Trigonal Fe2AsBr from first principles

Fe2AsBr was modelled from Mg2PBr (R-3m; itself made from EuSe by substitution) by replacing Mg by Cd, then replacing Cd by Fe, then replacing P by As.

Method
PBEsol: plane-wave DFT (GPAW), gave the structure
PET-OMat-S: machine-learned potential, relaxed for itself

Computing times, on virtual CPUs of a shared server
Method | k-points | One run
PBEsol (GPAW) | 13×13×13 | 4.5 min on 8 CPUs
PET-OMat-S | n/a | under 1 s on 1 CPU
One run is the wall time to compute the 4-atom cell from scratch, at fixed geometry with those k-points, plus any analysis of its bands, orbitals and charges, which differs between methods.

A machine-learned potential finds that this structure, once disturbed, distorts and gains at least 159 meV per atom. Relaxed with PBEsol (VASP) in place of PBEsol (GPAW), this cell has proportions that differ by 2%, so its geometry is uncertain. The density of states is a broadened average over interpolated bands, and can be 20% or more from the value at the Fermi level itself. The formation energy's elemental references include the Br2 molecule. Bulk Fe2AsBr was computed with parallel spins. At its relaxed geometry under PBEsol, one antiparallel start ends about 20 meV per magnetic atom higher, and no other order was tried.

Structure
The crystal is trigonal (R-3m). Its primitive cell in JSON:
{"lattice_angstrom": [[1.8762, 3.2496, 0.0], [-1.8762, 3.2496, 0.0], [0.0, -2.1664, 5.6095]], "species": ["Fe", "Fe", "As", "Br"], "fractional": [[0.2166, 0.2166, 0.6498], [0.7834, 0.7834, 0.3502], [0.5, 0.5, 0.5], [0.0, 0.0, 0.0]]}

Stability
At 0 K, PET-OMat-S finds it unstable, with imaginary vibration at the zone centre (down to 71i cm⁻¹). In PBEsol it is unstable against its elements.

Properties
Formation energy (eV/atom): PBEsol gives 0.170, PET-OMat-S gives 0.117
Spin moment per atom (μB): PBEsol gives 1.03
Volume per atom (Å³): PBEsol gives 17.10, PET-OMat-S gives 18.10
Density of states at E_F (states/eV per atom): PBEsol gives 1.36

It has no band gap in PBEsol, and the states at the Fermi level are mainly Fe d. In VASP, PBEsol gives a spin moment per atom of 0.82 μB and a volume per atom of 16.32 Å³.